Relaxed structures: Ca5P8

Biaxial strain was applied to Ca5P8 in the (001) plane. Positive strain is tensile. The atoms and the rest of the lattice relaxed, so that the only stress is the imposed one.

Ca5P8 (C2/m), relaxed in HSE06 (VASP):
{"group": "C2/m", "cell": {"a": 6.915, "b": 11.894, "c": 7.49, "beta": 108.21}, "sites": [["Ca", "2a", 0, 0, 0], ["Ca", "4g", 0, 0.3251, 0], ["Ca", "4h", 0, 0.1654, 0.5], ["P", "4i", 0.0519, 0.5, 0.6612], ["P", "4i", 0.2202, 0.5, 0.259], ["P", "8j", 0.2302, 0.3483, 0.739]]}

Ca5P8 (C2/m), relaxed in PBEsol (VASP):
{"group": "C2/m", "cell": {"a": 6.846, "b": 11.787, "c": 7.402, "beta": 108.12}, "sites": [["Ca", "2a", 0, 0, 0], ["Ca", "4g", 0, 0.3245, 0], ["Ca", "4h", 0, 0.1652, 0.5], ["P", "4i", 0.0527, 0.5, 0.6644], ["P", "4i", 0.2245, 0.5, 0.2563], ["P", "8j", 0.2328, 0.346, 0.7399]]}

Ca5P8 (C2/m), -1% biaxial strain in the (001) plane, relaxed in HSE06 (VASP):
{"group": "C2/m", "cell": {"a": 6.845, "b": 11.775, "c": 7.516, "beta": 107.89}, "sites": [["Ca", "2a", 0, 0, 0], ["Ca", "4g", 0, 0.3248, 0], ["Ca", "4h", 0, 0.1653, 0.5], ["P", "4i", 0.0518, 0.5, 0.6608], ["P", "4i", 0.2221, 0.5, 0.2584], ["P", "8j", 0.2312, 0.3473, 0.7389]]}

Ca5P8 (C2/m), -1% biaxial strain in the (001) plane, relaxed in PBEsol (VASP):
{"group": "C2/m", "cell": {"a": 6.777, "b": 11.669, "c": 7.435, "beta": 107.8}, "sites": [["Ca", "2a", 0, 0, 0], ["Ca", "4g", 0, 0.3245, 0], ["Ca", "4h", 0, 0.1652, 0.5], ["P", "4i", 0.0526, 0.5, 0.6639], ["P", "4i", 0.2265, 0.5, 0.2558], ["P", "8j", 0.2338, 0.345, 0.7399]]}

Ca5P8 (C2/m), -1% biaxial strain in the (001) plane, relaxed in r2SCAN (VASP):
{"group": "C2/m", "cell": {"a": 6.847, "b": 11.782, "c": 7.521, "beta": 107.85}, "sites": [["Ca", "2a", 0, 0, 0], ["Ca", "4g", 0, 0.3246, 0], ["Ca", "4h", 0, 0.1654, 0.5], ["P", "4i", 0.0523, 0.5, 0.6627], ["P", "4i", 0.2225, 0.5, 0.2576], ["P", "8j", 0.2318, 0.347, 0.7396]]}

Ca5P8 (C2/m), +1% biaxial strain in the (001) plane, relaxed in HSE06 (VASP):
{"group": "C2/m", "cell": {"a": 6.984, "b": 12.013, "c": 7.465, "beta": 108.53}, "sites": [["Ca", "2a", 0, 0, 0], ["Ca", "4g", 0, 0.3255, 0], ["Ca", "4h", 0, 0.1655, 0.5], ["P", "4i", 0.052, 0.5, 0.6616], ["P", "4i", 0.2184, 0.5, 0.2597], ["P", "8j", 0.2293, 0.3493, 0.7391]]}

Ca5P8 (C2/m), +1% biaxial strain in the (001) plane, relaxed in PBEsol (VASP):
{"group": "C2/m", "cell": {"a": 6.914, "b": 11.905, "c": 7.371, "beta": 108.44}, "sites": [["Ca", "2a", 0, 0, 0], ["Ca", "4g", 0, 0.3245, 0], ["Ca", "4h", 0, 0.1653, 0.5], ["P", "4i", 0.0528, 0.5, 0.665], ["P", "4i", 0.2226, 0.5, 0.2569], ["P", "8j", 0.2318, 0.347, 0.7399]]}

Ca5P8 (C2/m), +1% biaxial strain in the (001) plane, relaxed in r2SCAN (VASP):
{"group": "C2/m", "cell": {"a": 6.985, "b": 12.02, "c": 7.468, "beta": 108.5}, "sites": [["Ca", "2a", 0, 0, 0], ["Ca", "4g", 0, 0.325, 0], ["Ca", "4h", 0, 0.1655, 0.5], ["P", "4i", 0.0525, 0.5, 0.6635], ["P", "4i", 0.2188, 0.5, 0.2588], ["P", "8j", 0.2299, 0.3489, 0.7398]]}

Ca5P8 (C2/m), +2% biaxial strain in the (001) plane, relaxed in HSE06 (VASP):
{"group": "C2/m", "cell": {"a": 7.053, "b": 12.132, "c": 7.444, "beta": 108.85}, "sites": [["Ca", "2a", 0, 0, 0], ["Ca", "4g", 0, 0.326, 0], ["Ca", "4h", 0, 0.1655, 0.5], ["P", "4i", 0.0522, 0.5, 0.662], ["P", "4i", 0.2166, 0.5, 0.2605], ["P", "8j", 0.2283, 0.3502, 0.7394]]}

Ca5P8 (C2/m), +2% biaxial strain in the (001) plane, relaxed in PBEsol (VASP):
{"group": "C2/m", "cell": {"a": 6.983, "b": 12.023, "c": 7.342, "beta": 108.78}, "sites": [["Ca", "2a", 0, 0, 0], ["Ca", "4g", 0, 0.3247, 0], ["Ca", "4h", 0, 0.1653, 0.5], ["P", "4i", 0.053, 0.5, 0.6656], ["P", "4i", 0.2208, 0.5, 0.2575], ["P", "8j", 0.2308, 0.3479, 0.74]]}

Ca5P8 (C2/m), +2% biaxial strain in the (001) plane, relaxed in r2SCAN (VASP):
{"group": "C2/m", "cell": {"a": 7.054, "b": 12.139, "c": 7.446, "beta": 108.83}, "sites": [["Ca", "2a", 0, 0, 0], ["Ca", "4g", 0, 0.3254, 0], ["Ca", "4h", 0, 0.1655, 0.5], ["P", "4i", 0.0526, 0.5, 0.6639], ["P", "4i", 0.2171, 0.5, 0.2595], ["P", "8j", 0.229, 0.3499, 0.7401]]}

Ca5P8 (C2/m), +2% biaxial strain in the (001) plane, other dimensions held, relaxed in HSE06 (VASP):
{"group": "C2/m", "cell": {"a": 7.053, "b": 12.132, "c": 7.505, "beta": 108.55}, "sites": [["Ca", "2a", 0, 0, 0], ["Ca", "4g", 0, 0.3269, 0], ["Ca", "4h", 0, 0.1657, 0.5], ["P", "4i", 0.052, 0.5, 0.6612], ["P", "4i", 0.2168, 0.5, 0.2609], ["P", "8j", 0.2283, 0.3504, 0.7392]]}

Ca5P8 (C2/m), +2% biaxial strain in the (001) plane, other dimensions held, relaxed in PBEsol (VASP):
{"group": "C2/m", "cell": {"a": 6.983, "b": 12.023, "c": 7.416, "beta": 108.46}, "sites": [["Ca", "2a", 0, 0, 0], ["Ca", "4g", 0, 0.3256, 0], ["Ca", "4h", 0, 0.1655, 0.5], ["P", "4i", 0.0529, 0.5, 0.6646], ["P", "4i", 0.2209, 0.5, 0.258], ["P", "8j", 0.2309, 0.348, 0.7399]]}

Ca5P8 (C2/m), +2% biaxial strain in the (001) plane, other dimensions held, relaxed in r2SCAN (VASP):
{"group": "C2/m", "cell": {"a": 7.054, "b": 12.139, "c": 7.508, "beta": 108.51}, "sites": [["Ca", "2a", 0, 0, 0], ["Ca", "4g", 0, 0.3263, 0], ["Ca", "4h", 0, 0.1657, 0.5], ["P", "4i", 0.0526, 0.5, 0.6632], ["P", "4i", 0.2173, 0.5, 0.2599], ["P", "8j", 0.229, 0.35, 0.74]]}
